Relaxed structures: HfTiP

A uniaxial stress strained HfTiP along [11-20]. Positive strain is tensile. Indices refer to the conventional cell of the ordered crystal (P-62m). The atoms and the rest of the lattice relaxed, so that the only stress is the imposed one.

HfTiP (P-62m), relaxed in r2SCAN (VASP):
{"group": "P-62m", "cell": {"a": 6.77, "c": 3.618}, "sites": [["Hf", "3f", 0, 0.4092, 0], ["P", "1a", 0, 0, 0], ["P", "2d", "1/3", "2/3", 0.5], ["Ti", "3g", 0, 0.7523, 0.5]]}

HfTiP (P-62m), relaxed in PBEsol (GPAW):
{"group": "P-62m", "cell": {"a": 6.728, "c": 3.6}, "sites": [["Hf", "3f", 0, 0.4098, 0], ["P", "1a", 0, 0, 0], ["P", "2d", "1/3", "2/3", 0.5], ["Ti", "3g", 0, 0.752, 0.5]]}

HfTiP (P-62m), relaxed in LAK (VASP):
{"group": "P-62m", "cell": {"a": 6.818, "c": 3.654}, "sites": [["Hf", "3f", 0, 0.4088, 0], ["P", "1a", 0, 0, 0], ["P", "2d", "1/3", "2/3", 0.5], ["Ti", "3g", 0, 0.7527, 0.5]]}

HfTiP (P-62m), relaxed in rMS-RPBEl (VASP):
{"group": "P-62m", "cell": {"a": 6.776, "c": 3.621}, "sites": [["Hf", "3f", 0, 0.4098, 0], ["P", "1a", 0, 0, 0], ["P", "2d", "1/3", "2/3", 0.5], ["Ti", "3g", 0, 0.7513, 0.5]]}

HfTiP (P-62m), -1% uniaxial strain along [11-20], relaxed in r2SCAN (VASP):
{"group": "Amm2", "cell": {"a": 3.629, "b": 11.754, "c": 6.703}, "sites": [["Hf", "2a", 0, 0, 0.4096], ["Hf", "4d", 0, 0.2048, 0.7958], ["P", "2a", 0, 0, 0], ["P", "4e", 0.5, 0.1667, 0.5001], ["Ti", "2b", 0.5, 0, 0.7521], ["Ti", "4e", 0.5, 0.1238, 0.1232]]}

HfTiP (P-62m), -1% uniaxial strain along [11-20], relaxed in PBEsol (GPAW):
{"group": "Amm2", "cell": {"a": 3.612, "b": 11.68, "c": 6.66}, "sites": [["Hf", "2a", 0, 0, 0.4103], ["Hf", "4d", 0, 0.2051, 0.7955], ["P", "2a", 0, 0, 0.9999], ["P", "4e", 0.5, 0.1666, 0.5002], ["Ti", "2b", 0.5, 0, 0.7517], ["Ti", "4e", 0.5, 0.1239, 0.1233]]}

HfTiP (P-62m), -1% uniaxial strain along [11-20], relaxed in rMS-RPBEl (VASP):
{"group": "Amm2", "cell": {"a": 3.631, "b": 11.764, "c": 6.709}, "sites": [["Hf", "2a", 0, 0, 0.4101], ["Hf", "4d", 0, 0.205, 0.7955], ["P", "2a", 0, 0, 0.0001], ["P", "4e", 0.5, 0.1666, 0.5001], ["Ti", "2b", 0.5, 0, 0.7512], ["Ti", "4e", 0.5, 0.1243, 0.1237]]}

HfTiP (P-62m), -0.5% uniaxial strain along [11-20], relaxed in r2SCAN (VASP):
{"group": "Amm2", "cell": {"a": 3.624, "b": 11.741, "c": 6.737}, "sites": [["Hf", "2a", 0, 0, 0.4094], ["Hf", "4d", 0, 0.2047, 0.7956], ["P", "2a", 0, 0, 0.0001], ["P", "4e", 0.5, 0.1666, 0.5001], ["Ti", "2b", 0.5, 0, 0.7522], ["Ti", "4e", 0.5, 0.1238, 0.1235]]}

HfTiP (P-62m), -0.5% uniaxial strain along [11-20], relaxed in PBEsol (GPAW):
{"group": "Amm2", "cell": {"a": 3.606, "b": 11.667, "c": 6.694}, "sites": [["Hf", "2a", 0, 0, 0.41], ["Hf", "4d", 0, 0.205, 0.7953], ["P", "2a", 0, 0, 0], ["P", "4e", 0.5, 0.1666, 0.5001], ["Ti", "2b", 0.5, 0, 0.7519], ["Ti", "4e", 0.5, 0.124, 0.1236]]}

HfTiP (P-62m), -0.5% uniaxial strain along [11-20], relaxed in rMS-RPBEl (VASP):
{"group": "Amm2", "cell": {"a": 3.626, "b": 11.749, "c": 6.743}, "sites": [["Hf", "2a", 0, 0, 0.4099], ["Hf", "4d", 0, 0.205, 0.7953], ["P", "2a", 0, 0, 0.0001], ["P", "4e", 0.5, 0.1666, 0.5], ["Ti", "2b", 0.5, 0, 0.7513], ["Ti", "4e", 0.5, 0.1243, 0.1241]]}

HfTiP (P-62m), +0.5% uniaxial strain along [11-20], relaxed in r2SCAN (VASP):
{"group": "Amm2", "cell": {"a": 3.613, "b": 11.712, "c": 6.804}, "sites": [["Hf", "2a", 0, 0, 0.591], ["Hf", "4d", 0, 0.2045, 0.2048], ["P", "2a", 0, 0, 0.0002], ["P", "4e", 0.5, 0.1667, 0.5], ["Ti", "2b", 0.5, 0, 0.2477], ["Ti", "4e", 0.5, 0.1238, 0.8757]]}

HfTiP (P-62m), +0.5% uniaxial strain along [11-20], relaxed in PBEsol (GPAW):
{"group": "Amm2", "cell": {"a": 3.595, "b": 11.638, "c": 6.761}, "sites": [["Hf", "2a", 0, 0, 0.5904], ["Hf", "4d", 0, 0.2048, 0.2051], ["P", "2a", 0, 0, 0.0001], ["P", "4e", 0.5, 0.1667, 0.5001], ["Ti", "2b", 0.5, 0, 0.248], ["Ti", "4e", 0.5, 0.124, 0.8756]]}

HfTiP (P-62m), +0.5% uniaxial strain along [11-20], relaxed in rMS-RPBEl (VASP):
{"group": "Amm2", "cell": {"a": 3.616, "b": 11.721, "c": 6.81}, "sites": [["Hf", "2a", 0, 0, 0.5904], ["Hf", "4d", 0, 0.2048, 0.205], ["P", "2a", 0, 0, 0.0001], ["P", "4e", 0.5, 0.1667, 0.5001], ["Ti", "2b", 0.5, 0, 0.2487], ["Ti", "4e", 0.5, 0.1243, 0.8753]]}

HfTiP (P-62m), +1% uniaxial strain along [11-20], relaxed in r2SCAN (VASP):
{"group": "Amm2", "cell": {"a": 3.608, "b": 11.697, "c": 6.838}, "sites": [["Hf", "2a", 0, 0, 0.5911], ["Hf", "4d", 0, 0.2044, 0.2049], ["P", "2a", 0, 0, 0.0005], ["P", "4e", 0.5, 0.1668, 0.5], ["Ti", "2b", 0.5, 0, 0.2478], ["Ti", "4e", 0.5, 0.1238, 0.8753]]}

HfTiP (P-62m), +1% uniaxial strain along [11-20], relaxed in PBEsol (GPAW):
{"group": "Amm2", "cell": {"a": 3.59, "b": 11.625, "c": 6.795}, "sites": [["Hf", "2a", 0, 0, 0.5906], ["Hf", "4d", 0, 0.2047, 0.2053], ["P", "2a", 0, 0, 0.0004], ["P", "4e", 0.5, 0.1668, 0.5001], ["Ti", "2b", 0.5, 0, 0.2481], ["Ti", "4e", 0.5, 0.124, 0.8751]]}

HfTiP (P-62m), +1% uniaxial strain along [11-20], relaxed in LAK (VASP):
{"group": "Amm2", "cell": {"a": 3.643, "b": 11.78, "c": 6.886}, "sites": [["Hf", "2a", 0, 0, 0.5916], ["Hf", "4d", 0, 0.2042, 0.2046], ["P", "2a", 0, 0, 0.0009], ["P", "4e", 0.5, 0.1669, 0.5], ["Ti", "2b", 0.5, 0, 0.2477], ["Ti", "4e", 0.5, 0.1235, 0.8753]]}

HfTiP (P-62m), +1% uniaxial strain along [11-20], relaxed in rMS-RPBEl (VASP):
{"group": "Amm2", "cell": {"a": 3.61, "b": 11.71, "c": 6.844}, "sites": [["Hf", "2a", 0, 0, 0.5906], ["Hf", "4d", 0, 0.2047, 0.2051], ["P", "2a", 0, 0, 0.0004], ["P", "4e", 0.5, 0.1668, 0.5], ["Ti", "2b", 0.5, 0, 0.2487], ["Ti", "4e", 0.5, 0.1243, 0.875]]}

HfTiP (P-62m), +1% uniaxial strain along [11-20], other dimensions held, relaxed in r2SCAN (VASP):
{"group": "Amm2", "cell": {"a": 3.618, "b": 11.727, "c": 6.838}, "sites": [["Hf", "2a", 0, 0, 0.5911], ["Hf", "4d", 0, 0.2044, 0.2048], ["P", "2a", 0, 0, 0.0004], ["P", "4e", 0.5, 0.1668, 0.5], ["Ti", "2b", 0.5, 0, 0.2477], ["Ti", "4e", 0.5, 0.1238, 0.8755]]}

HfTiP (P-62m), +1% uniaxial strain along [11-20], other dimensions held, relaxed in PBEsol (GPAW):
{"group": "Amm2", "cell": {"a": 3.6, "b": 11.653, "c": 6.795}, "sites": [["Hf", "2a", 0, 0, 0.5905], ["Hf", "4d", 0, 0.2047, 0.2052], ["P", "2a", 0, 0, 0.0003], ["P", "4e", 0.5, 0.1668, 0.5001], ["Ti", "2b", 0.5, 0, 0.2479], ["Ti", "4e", 0.5, 0.1239, 0.8753]]}

HfTiP (P-62m), +1% uniaxial strain along [11-20], other dimensions held, relaxed in rMS-RPBEl (VASP):
{"group": "Amm2", "cell": {"a": 3.62, "b": 11.737, "c": 6.844}, "sites": [["Hf", "2a", 0, 0, 0.5906], ["Hf", "4d", 0, 0.2047, 0.205], ["P", "2a", 0, 0, 0.0003], ["P", "4e", 0.5, 0.1667, 0.5], ["Ti", "2b", 0.5, 0, 0.2486], ["Ti", "4e", 0.5, 0.1243, 0.8752]]}
